Crystal record: Mn4Fe3Ni (Fmmm)

This crystal was built from Mn4Fe3Co (Fmmm; itself made from Fe by substitution) by replacing Co by Ni.

How was it computed?
Quantum ESPRESSO relaxed the cell in PBEsol, with GBRV 1.5 ultrasoft PBEsol pseudopotentials, cutoffs of 45 Ry for the orbitals and 360 Ry for the density, and Gaussian smearing of 0.1 eV. That geometry also served for r2SCAN (VASP) and TM (VASP).

Computing times, on virtual CPUs of a shared AMD EPYC server
Method | k-points | One run
PBEsol (Quantum ESPRESSO) | 10×10×10 | 8.9 min on 16 CPUs
r2SCAN (VASP) | 10×10×10 | not given
TM (VASP) | 10×10×10 | not given
RPA@PBEsol (VASP) | n/a | not given
PBEsol+DMFT (w2dynamics) | 8×8×8 | not given
One run is the wall time to compute the 8-atom cell from scratch, at fixed geometry with those k-points, plus any analysis of its bands, orbitals and charges, which differs between methods. The RPA's time for a cell covers about twenty starts of its program, on the primitive cell and several k-meshes, which count as one run. DMFT's k-points and times are for primitive cells, which can have fewer atoms, and one run covers its bands and all the iterations of its loop.

The formation energy's elemental references include antiferromagnetic fcc Mn. TM is Tao and Mo's meta-GGA, which comes from an expansion of the density matrix. The density of states is a broadened average over interpolated bands, and can be 20% or more from the value at the Fermi level itself. The spins were started parallel, and another order may lie lower.

Where are the atoms?
Orthorhombic, Fmmm (No. 69), with a = 5.483 Å, b = 7.866 Å, c = 7.989 Å
Mn 8d (1/4, 0, 1/4), 8c (0, 1/4, 1/4)
Fe 4a (0, 0, 0), 8e (1/4, 1/4, 0)
Ni 4b (0, 0, 1/2)

What does the calculation predict?
Property | Method and value
Formation energy (eV/atom) | PBEsol gives 0.131
Spin moment per atom (μB) | PBEsol gives 1.47, r2SCAN gives 1.70, TM gives 1.57
Volume per atom (Å³) | PBEsol gives 10.77
Density of states at E_F (states/eV per atom) | PBEsol gives 1.59, r2SCAN gives 0.60, TM gives 1.28

It has no band gap in PBEsol, and the states at the Fermi level are mainly Mn d and Fe d. The machine-learned potential MACE-MPA-0 has no result, as it relaxes the parent to another structure. Dynamical mean-field theory (PBEsol+DMFT in w2dynamics; U = 6.6 eV and J = 0.82 eV on Fe d; U = 6 eV and J = 0.76 eV on Mn d; U = 8.5 eV and J = 0.93 eV on Ni d) describes the paramagnet at 600 K. Such results depend on U and J. The paramagnet is a metal whose carriers scatter off the localised d electrons of Fe, so no mass enhancement is given. It has unscreened d moments of up to 1.9 μB.

What is known of its stability?
In PBEsol it is unstable against its elements. The RPA's numerical error is about 5 meV per atom in a crystal with a clear gap and 15 in one without (40 in a magnetic metal), or at times three times that, so it doesn't resolve smaller differences. Its formation energies count from magnetic elements whose own energies can be 0.1 to 0.2 eV per atom off. In RPA@PBEsol (VASP), at the PBEsol geometry and so with some strain energy, this crystal's formation energy from the elements is 0.089 eV/atom.